Computed properties of TlRuCrO6 (P-31m)

This crystal was modelled from TlIrCrO6 (P312) by replacing Ir by Ru, then rearranging the Cr and Ru atoms into a pattern of space group P-31m.

How was it computed?
We optimised the atoms and lattice with plane-wave r2SCAN in VASP, keeping the symmetry. For comparison we relaxed it with PBEsol (VASP).

Computing times, on virtual CPUs of a shared Intel Xeon server
Method | k-points | One run
r2SCAN (VASP) | 7×7×4 | not given
r2SCAN (GPAW) | 7×7×4 | 67 min on 8 CPUs
PBEsol (VASP) | 7×7×4 | not given
TM (VASP) | 7×7×4 | not given
One run is the wall time to compute the 18-atom cell from scratch, at fixed geometry with those k-points, plus any analysis of its bands, orbitals and charges, which differs between methods.

r2SCAN tends to overstate a metal's moments. r2SCAN often misses the gap of magnetic compounds like this one. The density of states is a broadened average over interpolated bands, and can be 20% or more from the value at the Fermi level itself. Bulk TlRuCrO6 (P-31m order) was computed with parallel spins. At its relaxed geometry under PBEsol, one antiparallel start ends about 150 meV per magnetic atom higher, and no other order was tried. That test may not hold for r2SCAN, which finds much larger moments.

What does the calculation predict?
Property | Method and value
Formation energy (eV/atom) | r2SCAN gives −1.318
Spin moment per atom (μB) | r2SCAN gives 0.50, PBEsol gives 0.14
Volume per atom (Å³) | r2SCAN gives 11.70
Density of states within 0.4 eV of E_F (states/eV per atom) | r2SCAN gives 0.39, PBEsol gives 0.61

It has no band gap in r2SCAN, and the states at the Fermi level are mainly Cr d and Ru d. The hybrid HSE06 in the program VASP has no result, as it failed a test of convergence. PBEsol+DMFT in the program w2dynamics has no result, as it moved more charge than its fixed density allows.

What is known of its stability?
At 0 K, the machine-learned potential SevenNet-0 finds it unstable, with imaginary vibration at the zone centre (down to 97i cm⁻¹). In r2SCAN another ordering, of space group P312, lies 10 meV/atom lower.

Where are the atoms?
data_TlRuCrO6
_symmetry_space_group_name_H-M 'P-31m'
_symmetry_Int_Tables_number 162
_cell_length_a 5.08
_cell_length_b 5.08
_cell_length_c 9.428
_cell_angle_alpha 90
_cell_angle_beta 90
_cell_angle_gamma 120
loop_
_atom_site_label
_atom_site_fract_x
_atom_site_fract_y
_atom_site_fract_z
O1 0 0.3775 0.1088
O2 0 0.3582 0.6137
Cr1 0.3333 0.6667 0
Ru1 0.3333 0.6667 0.5
Tl1 0 0 0.2307